Relaxed structures: Sc3In

The amount of Pb in Sc3In was varied, by putting it in place of one In atom in cells of 24 and 16 atoms. In each cell the atoms and the lattice relaxed.

Pb substituting for In in Sc3In (P63/mmc), 16.7% Pb, relaxed in PBE (Quantum ESPRESSO):
{"group": "R32", "cell": {"a": 11.167, "c": 15.589}, "sites": [["In", "6c", 0, 0, 0.1667], ["In", "9d", 0, 0.6662, 0], ["Pb", "3b", 0, 0, 0.5], ["Sc", "9d", 0, 0.1649, 0], ["Sc", "9e", 0, 0.5018, 0.5], ["Sc", "18f", 0.0002, 0.166, 0.6679], ["Sc", "18f", 0.0016, 0.5018, 0.833]]}

Pb substituting for In in Sc3In (P63/mmc), 25% Pb, relaxed in PBE (Quantum ESPRESSO):
{"group": "P-6m2", "cell": {"a": 6.452, "c": 10.396}, "sites": [["In", "1b", 0, 0, 0.5], ["In", "2h", "1/3", "2/3", 0.2496], ["Pb", "1a", 0, 0, 0], ["Sc", "3j", 0.0017, 0.5008, 0], ["Sc", "3k", 0.0028, 0.5014, 0.5], ["Sc", "6n", 0.3317, 0.1658, 0.2517]]}
